Computed properties of BaMg6In2 (P4/mmm)

This crystal was modelled from SrMg6Ga2 (P4/mmm) by replacing Ga by In, then replacing Sr by Ba.

How was it computed?
Our DFT code relaxed the cell in PBEsol, with our DFT code's soft PAW datasets, plane waves to 420 eV, Gaussian smearing of 0.1 eV. A copy was also relaxed with the hybrid HSE06 (our DFT code) and the machine-learned potential PET-OMat-S.

Computing times, on virtual CPUs of a shared AMD EPYC server
Method | k-points | One run
PBEsol (our DFT code) | 7×7×3 | 27 s on 1 CPU
r2SCAN (VASP) | 7×7×3 | not given
HSE06 (our DFT code) | 7×7×3 | 38 s on 6 CPUs
PET-OMat-S | n/a | under 1 s on 1 CPU
One run is the wall time to compute the 9-atom cell from scratch, at fixed geometry with those k-points, plus any analysis of its bands, orbitals and charges, which differs between methods.

PBEsol: This metal's shear constants change too much with the k-mesh or smearing to give. HSE06 tends to make a metal's bands too wide and its moments too large, so a GGA is often nearer to measurement. The density of states is a broadened average over interpolated bands, and can be 20% or more from the value at the Fermi level itself. A review of the runs doubts the highest phonon at Γ from PBEsol (our DFT code), as the k-mesh, or the interpolation on it, may be too coarse.

Where are the atoms?
Tetragonal, P4/mmm (No. 123), with a = 4.734 Å, c = 10.518 Å
Mg 1b (0, 0, 1/2), 1d (1/2, 1/2, 1/2), 4i (0, 1/2, 0.2986)
In 2h (1/2, 1/2, 0.1377)
Ba 1a (0, 0, 0)

What does the calculation predict?
Property | PBEsol | HSE06 | PET-OMat-S
Formation energy (eV/atom) | −0.179 | −0.192 | −0.163
Volume per atom (Å³) | 26.19 | 26.89 | 27.05
Bulk modulus (GPa) | 37 | 36 | 32
Density of states at E_F (states/eV per atom) | 0.44 | 0.35 | n/a
Highest phonon at Γ (cm⁻¹) | 238 | 242 | 232

It has no band gap in PBEsol, and the states at the Fermi level are mainly In p and Mg p. It has none in HSE06 either.

What is known of its stability?
At 0 K, PBEsol finds no imaginary vibration at the zone centre.